Relaxed structures: ReIr5

Biaxial strain was applied to ReIr5 in the (001) plane. Positive strain is tensile. The atoms and the rest of the lattice relaxed, so that the only stress is the imposed one.

ReIr5 (Cmmm), relaxed in PBEsol (our DFT code):
{"group": "Cmmm", "cell": {"a": 3.836, "b": 11.481, "c": 3.843}, "sites": [["Ir", "2c", 0, 0.5, 0.5], ["Ir", "4i", 0, 0.3392, 0], ["Ir", "4j", 0, 0.1654, 0.5], ["Re", "2a", 0, 0, 0]]}

ReIr5 (Cmmm), relaxed in r2SCAN+SOC (our DFT code):
{"group": "Cmmm", "cell": {"a": 3.851, "b": 11.519, "c": 3.86}, "sites": [["Ir", "2c", 0, 0.5, 0.5], ["Ir", "4i", 0, 0.3395, 0], ["Ir", "4j", 0, 0.1651, 0.5], ["Re", "2a", 0, 0, 0]]}

ReIr5 (Cmmm), relaxed in OFR2 (VASP):
{"group": "Cmmm", "cell": {"a": 3.843, "b": 11.506, "c": 3.852}, "sites": [["Ir", "2c", 0, 0.5, 0.5], ["Ir", "4i", 0, 0.3394, 0], ["Ir", "4j", 0, 0.1655, 0.5], ["Re", "2a", 0, 0, 0]]}

ReIr5 (Cmmm), relaxed in HSE06 (our DFT code):
{"group": "Cmmm", "cell": {"a": 3.831, "b": 11.45, "c": 3.844}, "sites": [["Ir", "2c", 0, 0.5, 0.5], ["Ir", "4i", 0, 0.3402, 0], ["Ir", "4j", 0, 0.1646, 0.5], ["Re", "2a", 0, 0, 0]]}

ReIr5 (Cmmm), relaxed in HSEsol (our DFT code):
{"group": "Cmmm", "cell": {"a": 3.81, "b": 11.386, "c": 3.821}, "sites": [["Ir", "2c", 0, 0.5, 0.5], ["Ir", "4i", 0, 0.3399, 0], ["Ir", "4j", 0, 0.1647, 0.5], ["Re", "2a", 0, 0, 0]]}

ReIr5 (Cmmm), relaxed in LDA (SIESTA):
{"group": "Cmmm", "cell": {"a": 3.818, "b": 11.419, "c": 3.826}, "sites": [["Ir", "2c", 0, 0.5, 0.5], ["Ir", "4i", 0, 0.3393, 0], ["Ir", "4j", 0, 0.1654, 0.5], ["Re", "2a", 0, 0, 0]]}

ReIr5 (Cmmm), -1.5% biaxial strain in the (001) plane, relaxed in r2SCAN (our DFT code):
{"group": "Cmmm", "cell": {"a": 3.792, "b": 11.344, "c": 3.906}, "sites": [["Ir", "2c", 0, 0.5, 0.5], ["Ir", "4i", 0, 0.3394, 0], ["Ir", "4j", 0, 0.1654, 0.5], ["Re", "2a", 0, 0, 0]]}

ReIr5 (Cmmm), -1.5% biaxial strain in the (001) plane, relaxed in PBEsol (our DFT code):
{"group": "Cmmm", "cell": {"a": 3.778, "b": 11.31, "c": 3.891}, "sites": [["Ir", "2c", 0, 0.5, 0.5], ["Ir", "4i", 0, 0.3389, 0], ["Ir", "4j", 0, 0.1655, 0.5], ["Re", "2a", 0, 0, 0]]}

ReIr5 (Cmmm), -1.5% biaxial strain in the (001) plane, relaxed in r2SCAN+SOC (our DFT code):
{"group": "Cmmm", "cell": {"a": 3.793, "b": 11.347, "c": 3.907}, "sites": [["Ir", "2c", 0, 0.5, 0.5], ["Ir", "4i", 0, 0.3392, 0], ["Ir", "4j", 0, 0.1653, 0.5], ["Re", "2a", 0, 0, 0]]}

ReIr5 (Cmmm), -1.5% biaxial strain in the (001) plane, relaxed in OFR2 (VASP):
{"group": "Cmmm", "cell": {"a": 3.785, "b": 11.33, "c": 3.901}, "sites": [["Ir", "2c", 0, 0.5, 0.5], ["Ir", "4i", 0, 0.3391, 0], ["Ir", "4j", 0, 0.1656, 0.5], ["Re", "2a", 0, 0, 0]]}

ReIr5 (Cmmm), -1.5% biaxial strain in the (001) plane, relaxed in HSE06 (our DFT code):
{"group": "Cmmm", "cell": {"a": 3.776, "b": 11.271, "c": 3.891}, "sites": [["Ir", "2c", 0, 0.5, 0.5], ["Ir", "4i", 0, 0.3399, 0], ["Ir", "4j", 0, 0.165, 0.5], ["Re", "2a", 0, 0, 0]]}

ReIr5 (Cmmm), -1.5% biaxial strain in the (001) plane, relaxed in HSEsol (our DFT code):
{"group": "Cmmm", "cell": {"a": 3.752, "b": 11.215, "c": 3.868}, "sites": [["Ir", "2c", 0, 0.5, 0.5], ["Ir", "4i", 0, 0.3397, 0], ["Ir", "4j", 0, 0.1651, 0.5], ["Re", "2a", 0, 0, 0]]}

ReIr5 (Cmmm), -1.5% biaxial strain in the (001) plane, relaxed in LDA (SIESTA):
{"group": "Cmmm", "cell": {"a": 3.76, "b": 11.251, "c": 3.876}, "sites": [["Ir", "2c", 0, 0.5, 0.5], ["Ir", "4i", 0, 0.3389, 0], ["Ir", "4j", 0, 0.1655, 0.5], ["Re", "2a", 0, 0, 0]]}

ReIr5 (Cmmm), +1.5% biaxial strain in the (001) plane, relaxed in r2SCAN (our DFT code):
{"group": "Cmmm", "cell": {"a": 3.907, "b": 11.69, "c": 3.814}, "sites": [["Ir", "2c", 0, 0.5, 0.5], ["Ir", "4i", 0, 0.3402, 0], ["Ir", "4j", 0, 0.1651, 0.5], ["Re", "2a", 0, 0, 0]]}

ReIr5 (Cmmm), +1.5% biaxial strain in the (001) plane, relaxed in PBEsol (our DFT code):
{"group": "Cmmm", "cell": {"a": 3.893, "b": 11.654, "c": 3.797}, "sites": [["Ir", "2c", 0, 0.5, 0.5], ["Ir", "4i", 0, 0.3396, 0], ["Ir", "4j", 0, 0.1654, 0.5], ["Re", "2a", 0, 0, 0]]}

ReIr5 (Cmmm), +1.5% biaxial strain in the (001) plane, relaxed in r2SCAN+SOC (our DFT code):
{"group": "Cmmm", "cell": {"a": 3.909, "b": 11.692, "c": 3.814}, "sites": [["Ir", "2c", 0, 0.5, 0.5], ["Ir", "4i", 0, 0.3398, 0], ["Ir", "4j", 0, 0.165, 0.5], ["Re", "2a", 0, 0, 0]]}

ReIr5 (Cmmm), +1.5% biaxial strain in the (001) plane, relaxed in OFR2 (VASP):
{"group": "Cmmm", "cell": {"a": 3.901, "b": 11.675, "c": 3.804}, "sites": [["Ir", "2c", 0, 0.5, 0.5], ["Ir", "4i", 0, 0.3398, 0], ["Ir", "4j", 0, 0.1654, 0.5], ["Re", "2a", 0, 0, 0]]}

ReIr5 (Cmmm), +1.5% biaxial strain in the (001) plane, relaxed in HSE06 (our DFT code):
{"group": "Cmmm", "cell": {"a": 3.891, "b": 11.615, "c": 3.801}, "sites": [["Ir", "2c", 0, 0.5, 0.5], ["Ir", "4i", 0, 0.3405, 0], ["Ir", "4j", 0, 0.1642, 0.5], ["Re", "2a", 0, 0, 0]]}

ReIr5 (Cmmm), +1.5% biaxial strain in the (001) plane, relaxed in HSEsol (our DFT code):
{"group": "Cmmm", "cell": {"a": 3.866, "b": 11.557, "c": 3.778}, "sites": [["Ir", "2c", 0, 0.5, 0.5], ["Ir", "4i", 0, 0.3402, 0], ["Ir", "4j", 0, 0.1644, 0.5], ["Re", "2a", 0, 0, 0]]}

ReIr5 (Cmmm), +1.5% biaxial strain in the (001) plane, relaxed in LDA (SIESTA):
{"group": "Cmmm", "cell": {"a": 3.875, "b": 11.594, "c": 3.775}, "sites": [["Ir", "2c", 0, 0.5, 0.5], ["Ir", "4i", 0, 0.3396, 0], ["Ir", "4j", 0, 0.1653, 0.5], ["Re", "2a", 0, 0, 0]]}

ReIr5 (Cmmm), +3% biaxial strain in the (001) plane, relaxed in r2SCAN (our DFT code):
{"group": "Cmmm", "cell": {"a": 3.965, "b": 11.862, "c": 3.769}, "sites": [["Ir", "2c", 0, 0.5, 0.5], ["Ir", "4i", 0, 0.3406, 0], ["Ir", "4j", 0, 0.165, 0.5], ["Re", "2a", 0, 0, 0]]}

ReIr5 (Cmmm), +3% biaxial strain in the (001) plane, relaxed in PBEsol (our DFT code):
{"group": "Cmmm", "cell": {"a": 3.95, "b": 11.827, "c": 3.752}, "sites": [["Ir", "2c", 0, 0.5, 0.5], ["Ir", "4i", 0, 0.34, 0], ["Ir", "4j", 0, 0.1653, 0.5], ["Re", "2a", 0, 0, 0]]}

ReIr5 (Cmmm), +3% biaxial strain in the (001) plane, relaxed in r2SCAN+SOC (our DFT code):
{"group": "Cmmm", "cell": {"a": 3.967, "b": 11.865, "c": 3.769}, "sites": [["Ir", "2c", 0, 0.5, 0.5], ["Ir", "4i", 0, 0.3402, 0], ["Ir", "4j", 0, 0.1648, 0.5], ["Re", "2a", 0, 0, 0]]}

ReIr5 (Cmmm), +3% biaxial strain in the (001) plane, relaxed in OFR2 (VASP):
{"group": "Cmmm", "cell": {"a": 3.958, "b": 11.848, "c": 3.758}, "sites": [["Ir", "2c", 0, 0.5, 0.5], ["Ir", "4i", 0, 0.3402, 0], ["Ir", "4j", 0, 0.1653, 0.5], ["Re", "2a", 0, 0, 0]]}

ReIr5 (Cmmm), +3% biaxial strain in the (001) plane, relaxed in HSE06 (our DFT code):
{"group": "Cmmm", "cell": {"a": 3.948, "b": 11.786, "c": 3.757}, "sites": [["Ir", "2c", 0, 0.5, 0.5], ["Ir", "4i", 0, 0.3409, 0], ["Ir", "4j", 0, 0.1639, 0.5], ["Re", "2a", 0, 0, 0]]}

ReIr5 (Cmmm), +3% biaxial strain in the (001) plane, relaxed in HSEsol (our DFT code):
{"group": "Cmmm", "cell": {"a": 3.924, "b": 11.728, "c": 3.733}, "sites": [["Ir", "2c", 0, 0.5, 0.5], ["Ir", "4i", 0, 0.3406, 0], ["Ir", "4j", 0, 0.1642, 0.5], ["Re", "2a", 0, 0, 0]]}

ReIr5 (Cmmm), +3% biaxial strain in the (001) plane, relaxed in LDA (SIESTA):
{"group": "Cmmm", "cell": {"a": 3.932, "b": 11.765, "c": 3.726}, "sites": [["Ir", "2c", 0, 0.5, 0.5], ["Ir", "4i", 0, 0.3399, 0], ["Ir", "4j", 0, 0.1653, 0.5], ["Re", "2a", 0, 0, 0]]}

ReIr5 (Cmmm), +3% biaxial strain in the (001) plane, other dimensions held, relaxed in r2SCAN (our DFT code):
{"group": "Cmmm", "cell": {"a": 3.965, "b": 11.862, "c": 3.86}, "sites": [["Ir", "2c", 0, 0.5, 0.5], ["Ir", "4i", 0, 0.3413, 0], ["Ir", "4j", 0, 0.1645, 0.5], ["Re", "2a", 0, 0, 0]]}

ReIr5 (Cmmm), +3% biaxial strain in the (001) plane, other dimensions held, relaxed in PBEsol (our DFT code):
{"group": "Cmmm", "cell": {"a": 3.95, "b": 11.827, "c": 3.843}, "sites": [["Ir", "2c", 0, 0.5, 0.5], ["Ir", "4i", 0, 0.3406, 0], ["Ir", "4j", 0, 0.1649, 0.5], ["Re", "2a", 0, 0, 0]]}

ReIr5 (Cmmm), +3% biaxial strain in the (001) plane, other dimensions held, relaxed in r2SCAN+SOC (our DFT code):
{"group": "Cmmm", "cell": {"a": 3.967, "b": 11.865, "c": 3.86}, "sites": [["Ir", "2c", 0, 0.5, 0.5], ["Ir", "4i", 0, 0.3409, 0], ["Ir", "4j", 0, 0.1643, 0.5], ["Re", "2a", 0, 0, 0]]}

ReIr5 (Cmmm), +3% biaxial strain in the (001) plane, other dimensions held, relaxed in OFR2 (VASP):
{"group": "Cmmm", "cell": {"a": 3.958, "b": 11.848, "c": 3.852}, "sites": [["Ir", "2c", 0, 0.5, 0.5], ["Ir", "4i", 0, 0.3409, 0], ["Ir", "4j", 0, 0.1648, 0.5], ["Re", "2a", 0, 0, 0]]}

ReIr5 (Cmmm), +3% biaxial strain in the (001) plane, other dimensions held, relaxed in HSE06 (our DFT code):
{"group": "Cmmm", "cell": {"a": 3.948, "b": 11.786, "c": 3.845}, "sites": [["Ir", "2c", 0, 0.5, 0.5], ["Ir", "4i", 0, 0.3417, 0], ["Ir", "4j", 0, 0.1634, 0.5], ["Re", "2a", 0, 0, 0]]}

ReIr5 (Cmmm), +3% biaxial strain in the (001) plane, other dimensions held, relaxed in HSEsol (our DFT code):
{"group": "Cmmm", "cell": {"a": 3.924, "b": 11.728, "c": 3.822}, "sites": [["Ir", "2c", 0, 0.5, 0.5], ["Ir", "4i", 0, 0.3414, 0], ["Ir", "4j", 0, 0.1637, 0.5], ["Re", "2a", 0, 0, 0]]}

ReIr5 (Cmmm), +3% biaxial strain in the (001) plane, other dimensions held, relaxed in LDA (SIESTA):
{"group": "Cmmm", "cell": {"a": 3.932, "b": 11.765, "c": 3.825}, "sites": [["Ir", "2c", 0, 0.5, 0.5], ["Ir", "4i", 0, 0.3406, 0], ["Ir", "4j", 0, 0.1648, 0.5], ["Re", "2a", 0, 0, 0]]}
